Pb2Ge3Se5 (R-3m)

Pb2Ge3Se5 was built from Sn2Ge3Se5 (R-3m; itself made from GeSe by substitution) by replacing Sn by Pb.

Method
Structure relaxed by r2SCAN in our DFT code. Also run on that structure: the hybrid HSE06 (our DFT code). Relaxed separately: PBEsol (our DFT code).

Computing times, on virtual CPUs of a shared AMD EPYC server
Method | k-points | One run
r2SCAN (our DFT code) | 10×10×10 | 2.4 min on 2 CPUs
r2SCAN (VASP) | 10×10×10 | not given
PBEsol (our DFT code) | 10×10×10 | 73 s on 2 CPUs
r2SCAN+rVV10 (our DFT code) | 10×10×10 | 63 s on 2 CPUs
HSE06 (our DFT code) | 5×5×5 | 57 s on 6 CPUs
r2SCAN50 (our DFT code) | 5×5×5 | 90 s on 8 CPUs
One run is the wall time to compute the 10-atom cell from scratch, at fixed geometry with those k-points, plus any analysis of its bands, orbitals and charges, which differs between methods.

A machine-learned potential finds that this structure, once disturbed, distorts and gains at least 12 meV per atom. Spin-orbit coupling is left out of the properties listed below, though the crystal holds Pb.

Structure
The crystal is trigonal (R-3m). Its primitive cell in POSCAR format:
Pb2Ge3Se5
1.0
-4.1179 0 0
2.059 -3.5662 0
2.059 1.1887 17.0174
Ge Se Pb
3 5 2
Direct
0.3947 0.1973 0.592
0.6053 0.8027 0.408
0 0 0
0.789 0.8945 0.6835
0 0.5 0.5
0.211 0.1055 0.3165
0.3941 0.6971 0.0912
0.6059 0.3029 0.9088
0.1975 0.5987 0.7962
0.8025 0.4013 0.2038

Ge has 6 Se at 2.84 to 2.85 Å; Pb has 6 Se at 3.05 Å.

Properties
Band gap (eV): r2SCAN gives 0.23, HSE06 gives 0.37, PBEsol gives 0.00
Formation energy (eV/atom): r2SCAN gives −0.328, PBEsol gives −0.340
Volume per atom (Å³): r2SCAN gives 24.99, PBEsol gives 24.11

The r2SCAN gap is so narrow that the bands may be crossed or inverted. r2SCAN50 typically makes a semiconductor's gap 2.2 eV too wide. The hybrid r2SCAN50 in our DFT code disagrees on the band gap, giving 1.85 eV. AK13 in the program VASP disagrees on the band gap, giving 0.80 eV.

Stability
At 0 K, the machine-learned potential PET-MAD-S 1.6 finds it unstable, with imaginary vibration at the zone centre (down to 80i cm⁻¹).